Relaxed structures: WS2

Sheets with different numbers of (0001) layers were taken from layered WS2, stacked as in the bulk. Each sheet stands free in vacuum, and its atoms and in-plane lattice relaxed.

A sheet of WS2 (P63/mmc), 5 layers, relaxed in rev-vdW-DF2 (VASP):
15
Lattice="3.1693 0 0 -1.5846 2.7447 0 0 0 40.9557" pbc="T T F"
S 1.585 0.915 6.471
W 0 1.83 8.047
S 1.585 0.915 9.626
S 0 1.83 12.683
W 1.585 0.915 14.262
S 0 1.83 15.84
S 1.585 0.915 18.9
W 0 1.83 20.478
S 1.585 0.915 22.056
S 0 1.83 25.116
W 1.585 0.915 26.694
S 0 1.83 28.272
S 1.585 0.915 31.33
W 0 1.83 32.908
S 1.585 0.915 34.485
